Relaxed structures: Rb2Na3Br5

A uniaxial stress strained Rb2Na3Br5 along [001]. Positive strain is tensile. Indices refer to the conventional cell of the ordered crystal (C2/m). The atoms and the rest of the lattice relaxed, so that the only stress is the imposed one.

Rb2Na3Br5 (C2/m), relaxed in r2SCAN (VASP):
{"group": "C2/m", "cell": {"a": 15.722, "b": 4.495, "c": 11.247, "beta": 125.09}, "sites": [["Br", "2d", 0, 0.5, 0.5], ["Br", "4i", 0.0846, 0.5, 0.9144], ["Br", "4i", 0.1929, 0, 0.3115], ["Na", "2a", 0, 0, 0], ["Na", "4i", 0.1144, 0.5, 0.3741], ["Rb", "4i", 0.1721, 0, 0.7669]]}

Rb2Na3Br5 (C2/m), relaxed in PBEsol (VASP):
{"group": "C2/m", "cell": {"a": 15.671, "b": 4.45, "c": 11.21, "beta": 125.35}, "sites": [["Br", "2d", 0, 0.5, 0.5], ["Br", "4i", 0.0855, 0.5, 0.9142], ["Br", "4i", 0.1949, 0, 0.3105], ["Na", "2a", 0, 0, 0], ["Na", "4i", 0.1148, 0.5, 0.3751], ["Rb", "4i", 0.1716, 0, 0.7673]]}

Rb2Na3Br5 (C2/m), -1% uniaxial strain along [001], relaxed in r2SCAN (VASP):
{"group": "C2/m", "cell": {"a": 15.694, "b": 4.512, "c": 11.136, "beta": 124.76}, "sites": [["Br", "2d", 0, 0.5, 0.5], ["Br", "4i", 0.0847, 0.5, 0.9149], ["Br", "4i", 0.1928, 0, 0.3113], ["Na", "2a", 0, 0, 0], ["Na", "4i", 0.1146, 0.5, 0.374], ["Rb", "4i", 0.1718, 0, 0.7666]]}

Rb2Na3Br5 (C2/m), -1% uniaxial strain along [001], relaxed in PBEsol (VASP):
{"group": "C2/m", "cell": {"a": 15.641, "b": 4.469, "c": 11.098, "beta": 125.02}, "sites": [["Br", "2d", 0, 0.5, 0.5], ["Br", "4i", 0.0857, 0.5, 0.915], ["Br", "4i", 0.1949, 0, 0.3103], ["Na", "2a", 0, 0, 0], ["Na", "4i", 0.1149, 0.5, 0.374], ["Rb", "4i", 0.1711, 0, 0.7668]]}

Rb2Na3Br5 (C2/m), -0.5% uniaxial strain along [001], relaxed in r2SCAN (VASP):
{"group": "C2/m", "cell": {"a": 15.707, "b": 4.503, "c": 11.192, "beta": 124.93}, "sites": [["Br", "2d", 0, 0.5, 0.5], ["Br", "4i", 0.0847, 0.5, 0.9147], ["Br", "4i", 0.1929, 0, 0.3114], ["Na", "2a", 0, 0, 0], ["Na", "4i", 0.1145, 0.5, 0.374], ["Rb", "4i", 0.1719, 0, 0.7667]]}

Rb2Na3Br5 (C2/m), -0.5% uniaxial strain along [001], relaxed in PBEsol (VASP):
{"group": "C2/m", "cell": {"a": 15.656, "b": 4.46, "c": 11.154, "beta": 125.19}, "sites": [["Br", "2d", 0, 0.5, 0.5], ["Br", "4i", 0.0856, 0.5, 0.9146], ["Br", "4i", 0.1949, 0, 0.3104], ["Na", "2a", 0, 0, 0], ["Na", "4i", 0.1149, 0.5, 0.3746], ["Rb", "4i", 0.1714, 0, 0.7671]]}

Rb2Na3Br5 (C2/m), +0.5% uniaxial strain along [001], relaxed in r2SCAN (VASP):
{"group": "C2/m", "cell": {"a": 15.739, "b": 4.486, "c": 11.304, "beta": 125.27}, "sites": [["Br", "2d", 0, 0.5, 0.5], ["Br", "4i", 0.0846, 0.5, 0.9142], ["Br", "4i", 0.193, 0, 0.3116], ["Na", "2a", 0, 0, 0], ["Na", "4i", 0.1142, 0.5, 0.3741], ["Rb", "4i", 0.1723, 0, 0.767]]}

Rb2Na3Br5 (C2/m), +0.5% uniaxial strain along [001], relaxed in PBEsol (VASP):
{"group": "C2/m", "cell": {"a": 15.687, "b": 4.441, "c": 11.266, "beta": 125.52}, "sites": [["Br", "2d", 0, 0.5, 0.5], ["Br", "4i", 0.0854, 0.5, 0.9138], ["Br", "4i", 0.1949, 0, 0.3106], ["Na", "2a", 0, 0, 0], ["Na", "4i", 0.1148, 0.5, 0.3756], ["Rb", "4i", 0.1719, 0, 0.7675]]}

Rb2Na3Br5 (C2/m), +1% uniaxial strain along [001], relaxed in r2SCAN (VASP) (doubtful: differences from other cells or methods may come from unequal k-meshes, smearings or other settings):
{"group": "C2/m", "cell": {"a": 15.762, "b": 4.472, "c": 11.361, "beta": 125.45}, "sites": [["Br", "2d", 0, 0.5, 0.5], ["Br", "4i", 0.0846, 0.5, 0.9136], ["Br", "4i", 0.1927, 0, 0.3119], ["Na", "2a", 0, 0, 0], ["Na", "4i", 0.1136, 0.5, 0.3752], ["Rb", "4i", 0.1729, 0, 0.7673]]}

Rb2Na3Br5 (C2/m), +1% uniaxial strain along [001], relaxed in PBEsol (VASP):
{"group": "C2/m", "cell": {"a": 15.702, "b": 4.432, "c": 11.322, "beta": 125.69}, "sites": [["Br", "2d", 0, 0.5, 0.5], ["Br", "4i", 0.0853, 0.5, 0.9134], ["Br", "4i", 0.1949, 0, 0.3107], ["Na", "2a", 0, 0, 0], ["Na", "4i", 0.1148, 0.5, 0.376], ["Rb", "4i", 0.1721, 0, 0.7677]]}

Rb2Na3Br5 (C2/m), +1% uniaxial strain along [001], other dimensions held, relaxed in r2SCAN (VASP) (doubtful: differences from other cells or methods may come from unequal k-meshes, smearings or other settings):
{"group": "C2/m", "cell": {"a": 15.775, "b": 4.495, "c": 11.361, "beta": 125.37}, "sites": [["Br", "2d", 0, 0.5, 0.5], ["Br", "4i", 0.0847, 0.5, 0.9138], ["Br", "4i", 0.1925, 0, 0.312], ["Na", "2a", 0, 0, 0], ["Na", "4i", 0.1135, 0.5, 0.3746], ["Rb", "4i", 0.1728, 0, 0.767]]}

Rb2Na3Br5 (C2/m), +1% uniaxial strain along [001], other dimensions held, relaxed in PBEsol (VASP):
{"group": "C2/m", "cell": {"a": 15.725, "b": 4.45, "c": 11.322, "beta": 125.63}, "sites": [["Br", "2d", 0, 0.5, 0.5], ["Br", "4i", 0.0853, 0.5, 0.9135], ["Br", "4i", 0.1948, 0, 0.3109], ["Na", "2a", 0, 0, 0], ["Na", "4i", 0.1148, 0.5, 0.3757], ["Rb", "4i", 0.172, 0, 0.7675]]}
